Crystal record: TiNi4Al (F-43m)

TiNi4Al was derived from TiCo4Al (F-43m; itself made from TiCo2 by substitution) by replacing Co by Ni.

How was it computed?
The geometry is from r2SCAN (VASP, 450 eV cutoff) under symmetry constraints. Single-point runs followed with LDA (GPAW). Values from PBEsol (VASP) and the machine-learned potential MACE-MPA-0 follow a separate relaxation.

Computing times, on virtual CPUs of a shared Intel Xeon server
Method | k-points | One run
r2SCAN (VASP) | 11×11×11 | not given
PBEsol (VASP) | 11×11×11 | not given
LDA (GPAW) | 11×11×11 | 2.2 min on 2 CPUs
r2SCAN+rVV10 (VASP) | 11×11×11 | not given
MACE-MPA-0 | n/a | under 1 s on 1 CPU
One run is the wall time to compute the 6-atom cell from scratch, at fixed geometry with those k-points, plus any analysis of its bands, orbitals and charges, which differs between methods.

A machine-learned potential finds that this structure, once disturbed, distorts and gains at least 5 meV per atom. The properties listed below are for a state with no moment on Ni. The density of states is a broadened average over interpolated bands, and can be 20% or more from the value at the Fermi level itself.

Where are the atoms?
The crystal is cubic (F-43m). Its primitive cell in fractional coordinates:
a, b, c = 4.662, 4.662, 4.662 Å; α, β, γ = 60°, 60°, 60°
Al 0.75 0.75 0.75
Ti 0 0 0
Ni 0.3752 0.3752 0.8744
Ni 0.3752 0.8744 0.3752
Ni 0.3752 0.3752 0.3752
Ni 0.8744 0.3752 0.3752

What does the calculation predict?
Property | Method and value
Formation energy (eV/atom) | r2SCAN gives −0.407, PBEsol gives −0.432, MACE-MPA-0 gives −0.412
Volume per atom (Å³) | r2SCAN gives 11.94, PBEsol gives 11.84, MACE-MPA-0 gives 12.32
Bulk modulus (GPa) | MACE-MPA-0 gives 163
Density of states at E_F (states/eV per atom) | r2SCAN gives 0.79, PBEsol gives 0.87, LDA gives 0.88

It has no band gap in r2SCAN, and the states at the Fermi level are mainly Ni d.

What is known of its stability?
At 0 K, MACE-MPA-0 finds it unstable, with imaginary vibration at the zone centre (down to 47i cm⁻¹).